Relaxed structures: InBiO4

In InBiO4, a fraction x of the Bi atoms was replaced by P. Every composition used one cell of 12 atoms with 2 of these sites, and the atoms and the lattice relaxed.

InBiO4 (Cmmm), relaxed in vdW-DF2 (VASP):
{"group": "Cmmm", "cell": {"a": 7.025, "b": 7.268, "c": 3.479}, "sites": [["Bi", "2a", 0, 0, 0], ["In", "2c", 0, 0.5, 0.5], ["O", "4g", 0.194, 0.5, 0], ["O", "4j", 0, 0.1921, 0.5]]}

InBiO4 (Cmmm), relaxed in r2SCAN+rVV10 (our DFT code):
{"group": "Cmmm", "cell": {"a": 6.771, "b": 7.016, "c": 3.344}, "sites": [["Bi", "2a", 0, 0, 0], ["In", "2c", 0, 0.5, 0.5], ["O", "4g", 0.1969, 0.5, 0], ["O", "4j", 0, 0.191, 0.5]]}

In2BiPO8 (Immm), unstable to distortion according to a learned potential, relaxed in PBEsol (our DFT code):
{"group": "Immm", "cell": {"a": 6.244, "b": 6.573, "c": 6.829}, "sites": [["Bi", "2b", 0, 0.5, 0.5], ["In", "4f", 0.2438, 0.5, 0], ["O", "4g", 0, 0.276, 0], ["O", "4h", 0, 0.1998, 0.5], ["O", "8m", 0.2033, 0, 0.174], ["P", "2a", 0, 0, 0]]}

In2BiPO8 (Immm), unstable to distortion according to a learned potential, relaxed in vdW-DF2 (VASP):
{"group": "Immm", "cell": {"a": 6.462, "b": 6.801, "c": 7.044}, "sites": [["Bi", "2b", 0, 0.5, 0.5], ["In", "4f", 0.2458, 0.5, 0], ["O", "4g", 0, 0.2811, 0], ["O", "4h", 0, 0.1985, 0.5], ["O", "8m", 0.1981, 0, 0.1721], ["P", "2a", 0, 0, 0]]}

In2BiPO8 (Immm), unstable to distortion according to a learned potential, relaxed in r2SCAN+rVV10 (our DFT code):
{"group": "Immm", "cell": {"a": 6.228, "b": 6.544, "c": 6.778}, "sites": [["Bi", "2b", 0, 0.5, 0.5], ["In", "4f", 0.244, 0.5, 0], ["O", "4g", 0, 0.2746, 0], ["O", "4h", 0, 0.201, 0.5], ["O", "8m", 0.2041, 0, 0.1748], ["P", "2a", 0, 0, 0]]}

In2BiPO8 (Immm), unstable to distortion according to a learned potential, relaxed in HSE06 (VASP):
{"group": "Immm", "cell": {"a": 6.192, "b": 6.543, "c": 6.832}, "sites": [["Bi", "2b", 0, 0.5, 0.5], ["In", "4f", 0.2443, 0.5, 0], ["O", "4g", 0, 0.2736, 0], ["O", "4h", 0, 0.2024, 0.5], ["O", "8m", 0.205, 0, 0.1728], ["P", "2a", 0, 0, 0]]}
